Relaxed structures: Ag3Al

In Ag3Al, every Ag atom was replaced by Rh or Pd. Each began in the structure of Ag3Al, and the atoms and the lattice relaxed within its symmetry.

Ag3Al (I4/mmm), relaxed in r2SCAN (our DFT code):
{"group": "I4/mmm", "cell": {"a": 4.037, "c": 8.167}, "sites": [["Ag", "2a", 0, 0, 0], ["Ag", "4d", 0, 0.5, 0.25], ["Al", "2b", 0, 0, 0.5]]}

Ag3Al (I4/mmm), relaxed in PBEsol (our DFT code):
{"group": "I4/mmm", "cell": {"a": 3.992, "c": 8.134}, "sites": [["Ag", "2a", 0, 0, 0], ["Ag", "4d", 0, 0.5, 0.25], ["Al", "2b", 0, 0, 0.5]]}

Ag3Al (I4/mmm), relaxed in LDA (GPAW):
{"group": "I4/mmm", "cell": {"a": 3.939, "c": 8.076}, "sites": [["Ag", "2a", 0, 0, 0], ["Ag", "4d", 0, 0.5, 0.25], ["Al", "2b", 0, 0, 0.5]]}

Ag3Al (I4/mmm), relaxed in MS-PBEl (VASP):
{"group": "I4/mmm", "cell": {"a": 4.015, "c": 8.181}, "sites": [["Ag", "2a", 0, 0, 0], ["Ag", "4d", 0, 0.5, 0.25], ["Al", "2b", 0, 0, 0.5]]}

Rh3Al (I4/mmm), relaxed in LDA (GPAW):
{"group": "I4/mmm", "cell": {"a": 3.79, "c": 7.403}, "sites": [["Al", "2b", 0, 0, 0.5], ["Rh", "2a", 0, 0, 0], ["Rh", "4d", 0, 0.5, 0.25]]}

Rh3Al (I4/mmm), relaxed in MS-PBEl (VASP):
{"group": "I4/mmm", "cell": {"a": 3.836, "c": 7.414}, "sites": [["Al", "2b", 0, 0, 0.5], ["Rh", "2a", 0, 0, 0], ["Rh", "4d", 0, 0.5, 0.25]]}

Pd3Al (I4/mmm), unstable to distortion according to a learned potential, relaxed in LDA (GPAW):
{"group": "I4/mmm", "cell": {"a": 3.934, "c": 7.227}, "sites": [["Al", "2b", 0, 0, 0.5], ["Pd", "2a", 0, 0, 0], ["Pd", "4d", 0, 0.5, 0.25]]}

Pd3Al (I4/mmm), unstable to distortion according to a learned potential, relaxed in MS-PBEl (VASP):
{"group": "I4/mmm", "cell": {"a": 3.991, "c": 7.269}, "sites": [["Al", "2b", 0, 0, 0.5], ["Pd", "2a", 0, 0, 0], ["Pd", "4d", 0, 0.5, 0.25]]}

Rh3Al (I4/mmm), held on the lattice of Ag3Al, relaxed in r2SCAN (our DFT code):
{"group": "I4/mmm", "cell": {"a": 4.037, "c": 8.165}, "sites": [["Al", "2b", 0, 0, 0.5], ["Rh", "2a", 0, 0, 0], ["Rh", "4d", 0, 0.5, 0.25]]}

Rh3Al (I4/mmm), held on the lattice of Ag3Al, relaxed in PBEsol (our DFT code):
{"group": "I4/mmm", "cell": {"a": 3.992, "c": 8.134}, "sites": [["Al", "2b", 0, 0, 0.5], ["Rh", "2a", 0, 0, 0], ["Rh", "4d", 0, 0.5, 0.25]]}

Rh3Al (I4/mmm), held on the lattice of Ag3Al, relaxed in LDA (GPAW):
{"group": "I4/mmm", "cell": {"a": 3.939, "c": 8.077}, "sites": [["Al", "2b", 0, 0, 0.5], ["Rh", "2a", 0, 0, 0], ["Rh", "4d", 0, 0.5, 0.25]]}

Rh3Al (I4/mmm), held on the lattice of Ag3Al, relaxed in MS-PBEl (VASP):
{"group": "I4/mmm", "cell": {"a": 4.015, "c": 8.182}, "sites": [["Al", "2b", 0, 0, 0.5], ["Rh", "2a", 0, 0, 0], ["Rh", "4d", 0, 0.5, 0.25]]}
